Cubic SrPbF6 from first principles

SrPbF6 was modelled from SrGeF6 (Fm-3m) by replacing Ge by Pb.

We optimised the atoms and lattice with plane-wave HSE06 in VASP, keeping the symmetry. We then ran TPSS (VASP) on the result. For comparison we relaxed it with r2SCAN (VASP) and the machine-learned potential SevenNet-0.

Computing times, on virtual CPUs of a shared AMD EPYC server
Method | k-points | One run
HSE06 (VASP) | 3×3×3 | 8.5 min on 6 CPUs
r2SCAN (VASP) | 6×6×6 | 5.5 min on 2 CPUs
TPSS (VASP) | 6×6×6 | 9.7 min on 1 CPU
SCAN+rVV10 (VASP) | 6×6×6 | 8.4 min on 16 CPUs
HSE06+BSE (VASP) | 4×4×4 | 18 min on 16 CPUs
SevenNet-0 | n/a | under 1 s on 1 CPU
One run is the wall time to compute the 8-atom cell from scratch, at fixed geometry with those k-points, plus any analysis of its bands, orbitals and charges, which differs between methods. Semilocal runs correct the energies, forces and stresses of HSE06 (VASP) for a coarse k-mesh, and a single run's time leaves them out. The time of a method with +BSE in its name includes its semilocal bands and screening, but not the run whose gap it borrows.

Spin-orbit coupling is left out of the properties listed below, though the crystal holds Pb. The HSE06 k-mesh is coarse, which can put its gap about 0.05 eV off.

The crystal is cubic (Fm-3m). Its primitive cell in extended XYZ format, in Å:
8
Lattice="0 4.4782 4.4782 4.4782 0 4.4782 4.4782 4.4782 0" pbc="T T T"
F 2.415 4.478 4.478
F 6.541 4.478 4.478
F 4.478 2.415 4.478
F 4.478 6.541 4.478
F 4.478 4.478 2.415
F 4.478 4.478 6.541
Pb 4.478 4.478 4.478
Sr 0 0 0

Sr has 6 F at 2.42 Å; Pb has 6 F at 2.06 Å.

Band gap (eV): HSE06 gives 6.18, r2SCAN gives 4.55, TPSS gives 4.24
Formation energy (eV/atom): HSE06 gives −2.806, r2SCAN gives −2.911, SevenNet-0 gives −2.657
Volume per atom (Å³): HSE06 gives 22.45, r2SCAN gives 22.47, SevenNet-0 gives 23.49
Bulk modulus (GPa): SevenNet-0 gives 36
Harmonic-mean electron mass (m_e): r2SCAN gives 0.993
Shear modulus (GPa): SevenNet-0 gives 16
Highest TO phonon at Γ (cm⁻¹): SevenNet-0 gives 497

In HSE06 the gap is direct; the valence edge is mainly F p; the conduction edge is mainly Pb s and F p. The hybrid M08-HX in the program VASP has no result, as it failed a test of convergence. Excitons were added by the Bethe-Salpeter equation (HSE06+BSE, in VASP), on PBEsol bands moved rigidly to the gap of HSE06. In tests, such excitons' binding energies lay up to 35% above those of published calculations. The ions are held still. In a polar crystal their screening weakens the real binding, at times severalfold if it is well under 1 eV. The equation's k-mesh and limited bands can put its refractive index 5% off, or 10% near the absorption edge. HSE06's gap is often 1 to 3 eV too narrow in a wide-gap crystal, and about 1 eV in a thin film, which puts the excitons too low by as much, and an index up to 15% too high. In HSE06+BSE, the lowest direct exciton's binding energy is 3.36 eV, the lowest bright exciton's energy is 3.47 eV and the mean refractive index at 589 nm is 1.50. The binding energy counts from the smallest direct gap, and that exciton is dark or weak.

A sample of this composition has been made, with a cell that fits P42/mcm (Bandemehr et al., 2018).

At 0 K, PBEsol in the program VASP finds it unstable, with imaginary vibration at the zone centre (down to 27i cm⁻¹).